Relaxed structures: NaBr

Films of NaBr with (110) faces were cut to different thicknesses. Each has the bulk's composition, and bare surfaces. The in-plane lattice was held at the bulk's, and all atoms relaxed.

NaBr (Fm-3m), relaxed in PBE+D4 (VASP):
{"group": "Fm-3m", "cell": {"a": 5.942}, "sites": [["Br", "4b", 0, 0, 0.5], ["Na", "4a", 0, 0, 0]]}

The (110) surface of NaBr (Fm-3m), 4.3 Å film, relaxed in PBE (GPAW):
4
Lattice="6.0361 0 0 0 4.2682 0 0 0 15.1292" pbc="T T F"
Br 0 2.134 6.425
Na 3.018 2.134 6.883
Na 0 0 8.247
Br 3.018 0 8.705

The (110) surface of NaBr (Fm-3m), 4.3 Å film, relaxed in PBE+D4 (VASP):
4
Lattice="5.9424 0 0 0 4.2019 0 0 0 15.1292" pbc="T T F"
Br 0 2.101 6.417
Na 2.971 2.101 6.845
Na 0 0 8.284
Br 2.971 0 8.712

The (110) surface of NaBr (Fm-3m), 6.4 Å film, relaxed in PBE (GPAW):
6
Lattice="6.0361 0 0 0 4.2682 0 0 0 17.2584" pbc="T T F"
Br 0 2.134 6.502
Na 3.018 2.134 6.676
Na 0 0 8.629
Br 3.018 0 8.629
Na 3.018 2.134 10.582
Br 0 2.134 10.756

The (110) surface of NaBr (Fm-3m), 6.4 Å film, relaxed in PBE+D4 (VASP):
6
Lattice="5.9424 0 0 0 4.2019 0 0 0 17.2584" pbc="T T F"
Br 0 2.101 6.508
Na 2.971 2.101 6.659
Na 0 0 8.629
Br 2.971 0 8.629
Na 2.971 2.101 10.6
Br 0 2.101 10.751

The (110) surface of NaBr (Fm-3m), 8.5 Å film, relaxed in PBE (GPAW):
8
Lattice="6.0361 0 0 0 4.2682 0 0 0 19.3876" pbc="T T F"
Br 0 2.134 6.445
Na 3.018 2.134 6.763
Na 0 0 8.425
Br 3.018 0 8.668
Br 0 2.134 10.719
Na 3.018 2.134 10.962
Na 0 0 12.624
Br 3.018 0 12.943

The (110) surface of NaBr (Fm-3m), 8.5 Å film, relaxed in PBE+D4 (VASP):
8
Lattice="5.9424 0 0 0 4.2019 0 0 0 19.3876" pbc="T T F"
Br 0 2.101 6.467
Na 2.971 2.101 6.755
Na 0 0 8.468
Br 2.971 0 8.692
Br 0 2.101 10.695
Na 2.971 2.101 10.92
Na 0 0 12.633
Br 2.971 0 12.92

The (110) surface of NaBr (Fm-3m), 10.6 Å film, relaxed in PBE (GPAW):
10
Lattice="6.0361 0 0 0 4.2682 0 0 0 21.5169" pbc="T T F"
Br 0 2.134 6.476
Na 3.018 2.134 6.712
Na 0 0 8.515
Br 3.018 0 8.63
Br 0 2.134 10.758
Na 3.018 2.134 10.758
Br 3.018 0 12.887
Na 0 0 13.001
Na 3.018 2.134 14.805
Br 0 2.134 15.041

The (110) surface of NaBr (Fm-3m), 10.6 Å film, relaxed in PBE+D4 (VASP):
10
Lattice="5.9424 0 0 0 4.2019 0 0 0 21.5169" pbc="T T F"
Br 0 2.101 6.511
Na 2.971 2.101 6.718
Na 0 0 8.559
Br 2.971 0 8.662
Br 0 2.101 10.758
Na 2.971 2.101 10.758
Br 2.971 0 12.855
Na 0 0 12.958
Na 2.971 2.101 14.799
Br 0 2.101 15.006
